AgAuTcCl6 (R3)

This crystal was built from AgCuTcCl6 (R3; itself made from ReAg2Cl6 by substitution) by replacing Cu by Au.

The geometry is from rVV10 (VASP, 520 eV cutoff) under symmetry constraints. Values from LDA (our DFT code) follow a separate relaxation.

Computing times, on virtual CPUs of a shared Intel Xeon (Granite Rapids) server
Method | k-points | One run
rVV10 (VASP) | 6×6×6 | not given
LDA (our DFT code) | 6×6×6 | 52 s on 1 CPU
r2SCAN+SOC (our DFT code) | 6×6×6 | 9.5 min on 2 CPUs
One run is the wall time to compute the 9-atom cell from scratch, at fixed geometry with those k-points, plus any analysis of its bands, orbitals and charges, which differs between methods.

A machine-learned potential finds that this structure, once disturbed, distorts and gains at least 35 meV per atom. The density of states is a broadened average over interpolated bands, and can be 20% or more from the value at the Fermi level itself. The geometry comes from the rVV10 functional, which tends to make lattice constants too large, by up to about 3%.

The crystal is trigonal (R3). Its primitive cell in POSCAR format:
AgAuTcCl6
1.0
3.2234 1.861 5.6968
-3.2234 1.861 5.6968
0 -3.722 5.6968
Cl Au Tc Ag
6 1 1 1
Direct
0.2561 0.8487 0.6325
0.6325 0.2561 0.8487
0.8487 0.6325 0.2561
0.1462 0.3679 0.7392
0.3679 0.7392 0.1462
0.7392 0.1462 0.3679
0.7432 0.7432 0.7432
0.4992 0.4992 0.4992
0.267 0.267 0.267

Formation energy (eV/atom): rVV10 gives −0.610, LDA gives −0.603
Volume per atom (Å³): rVV10 gives 22.78, LDA gives 20.52
Density of states at E_F (states/eV per atom): rVV10 gives 1.04, LDA gives 0.84

It has no band gap in rVV10, and the states at the Fermi level are mainly Tc d and Cl p.